Tetragonal Sc2CrN3 from first principles

Sc2CrN3 was derived from Sc2TiN3 (I4/mmm) by replacing Ti by Cr.

r2SCAN: meta-GGA DFT (our DFT code), gave the structure
PBEsol: plane-wave DFT (our DFT code), relaxed for itself
SevenNet-l3i5: machine-learned potential, relaxed for itself

Computing times, on virtual CPUs of a shared Intel Xeon server
Method | k-points | One run
r2SCAN (our DFT code) | 11×11×11 | 1.8 min on 2 CPUs
PBEsol (our DFT code) | 11×11×11 | 93 s on 1 CPU
r2SCAN+SOC (VASP) | 11×11×11 | not given
r2SCAN+rVV10 (VASP) | 11×11×11 | not given
MN15-L (VASP) | 11×11×11 | not given
HSE06 (our DFT code) | 9×9×9 | 3 min on 8 CPUs
SevenNet-l3i5 | n/a | 1.3 s on 1 CPU
PBEsol+DMFT (w2dynamics) | 16×16×16 | not given
One run is the wall time to compute the 6-atom cell from scratch, at fixed geometry with those k-points, plus any analysis of its bands, orbitals and charges, which differs between methods. DMFT's k-points and times are for primitive cells, which can have fewer atoms, and one run covers its bands and all the iterations of its loop.

r2SCAN tends to overstate a metal's moments. The density of states is a broadened average over interpolated bands, and can be 20% or more from the value at the Fermi level itself. Bulk Sc2CrN3 was computed with parallel spins. At its relaxed geometry under PBEsol, the lower of two antiparallel starts ends about 130 meV per magnetic atom lower, so the moment, gap and stability given are not the ground state's.

The crystal is tetragonal (I4/mmm). Its primitive cell in extended XYZ format, in Å:
6
Lattice="0 -3.114 0 -3.114 0 0 1.557 -1.557 -6.5633" pbc="T T T"
N -1.557 -1.557 0
N -1.557 -1.557 -4.442
N 0 -3.114 -2.121
Sc -1.557 -1.557 -2.136
Sc 0 -3.114 -4.427
Cr 0 0 0

Property | Method and value
Formation energy (eV/atom) | r2SCAN gives −1.696, PBEsol gives −1.505, SevenNet-l3i5 gives −1.379
Spin moment per atom (μB) | r2SCAN gives 0.50, PBEsol gives 0.45
Volume per atom (Å³) | r2SCAN gives 10.61, PBEsol gives 10.26, SevenNet-l3i5 gives 10.67
Bulk modulus (GPa) | PBEsol gives 218, SevenNet-l3i5 gives 155
Density of states at E_F (states/eV per atom) | r2SCAN gives 0.06, PBEsol gives 0.32
Shear modulus (GPa) | PBEsol gives 167, SevenNet-l3i5 gives 104

It has no band gap in r2SCAN, and the states at the Fermi level are mainly Cr d and N p. Dynamical mean-field theory (PBEsol+DMFT in w2dynamics; U = 5.7 eV and J = 0.7 eV on Cr d; a static U of 6 eV on N p) describes the paramagnet at 600 K. Such results depend on U and J, and a gap is typically 0.6 eV off. The paramagnet is an insulator, whose states are 61% Cr d just below the gap and 72% just above. It has a gap of about 0.4 eV and unscreened d moments of up to 2.9 μB.

At 0 K, r2SCAN finds no imaginary vibration at the zone centre, though SevenNet-l3i5 finds it unstable, with imaginary vibration at the zone centre (down to 149i cm⁻¹).